Relaxed structures: MnS2

Biaxial strain was applied to MnS2 in the (0001) plane. Positive strain is tensile. The atoms and the rest of the lattice relaxed, so that the only stress is the imposed one.

MnS2 (P-3m1), +1.2% biaxial strain in the (0001) plane, spin-polarized, relaxed in rev-vdW-DF2 (VASP):
{"group": "P-3m1", "cell": {"a": 3.358, "c": 5.276}, "sites": [["Mn", "1a", 0, 0, 0], ["S", "2d", "1/3", "2/3", 0.2454]]}

MnS2 (P-3m1), +1.2% biaxial strain in the (0001) plane, spin-polarized, relaxed in LDA (GPAW):
{"group": "P-3m1", "cell": {"a": 3.248, "c": 4.975}, "sites": [["Mn", "1a", 0, 0, 0], ["S", "2d", "1/3", "2/3", 0.2601]]}

MnS2 (P-3m1), +2.4% biaxial strain in the (0001) plane, spin-polarized, relaxed in rev-vdW-DF2 (VASP):
{"group": "P-3m1", "cell": {"a": 3.398, "c": 5.229}, "sites": [["Mn", "1a", 0, 0, 0], ["S", "2d", "1/3", "2/3", 0.2443]]}

MnS2 (P-3m1), +2.4% biaxial strain in the (0001) plane, spin-polarized, relaxed in LDA (GPAW):
{"group": "P-3m1", "cell": {"a": 3.287, "c": 4.934}, "sites": [["Mn", "1a", 0, 0, 0], ["S", "2d", "1/3", "2/3", 0.2586]]}

MnS2 (P-3m1), +3.6% biaxial strain in the (0001) plane, spin-polarized, relaxed in rev-vdW-DF2 (VASP):
{"group": "P-3m1", "cell": {"a": 3.438, "c": 5.185}, "sites": [["Mn", "1a", 0, 0, 0], ["S", "2d", "1/3", "2/3", 0.243]]}

MnS2 (P-3m1), +3.6% biaxial strain in the (0001) plane, spin-polarized, relaxed in LDA (GPAW):
{"group": "P-3m1", "cell": {"a": 3.326, "c": 4.898}, "sites": [["Mn", "1a", 0, 0, 0], ["S", "2d", "1/3", "2/3", 0.2567]]}

MnS2 (P-3m1), +3.6% biaxial strain in the (0001) plane, spin-polarized, relaxed in r2SCAN+rVV10 (VASP):
{"group": "P-3m1", "cell": {"a": 3.48, "c": 5.315}, "sites": [["Mn", "1a", 0, 0, 0], ["S", "2d", "1/3", "2/3", 0.2369]]}

MnS2 (P-3m1), +3.6% biaxial strain in the (0001) plane, other dimensions held, spin-polarized, relaxed in rev-vdW-DF2 (VASP):
{"group": "P-3m1", "cell": {"a": 3.438, "c": 5.333}, "sites": [["Mn", "1a", 0, 0, 0], ["S", "2d", "1/3", "2/3", 0.2374]]}

MnS2 (P-3m1), +3.6% biaxial strain in the (0001) plane, other dimensions held, spin-polarized, relaxed in LDA (GPAW):
{"group": "P-3m1", "cell": {"a": 3.326, "c": 5.024}, "sites": [["Mn", "1a", 0, 0, 0], ["S", "2d", "1/3", "2/3", 0.2516]]}
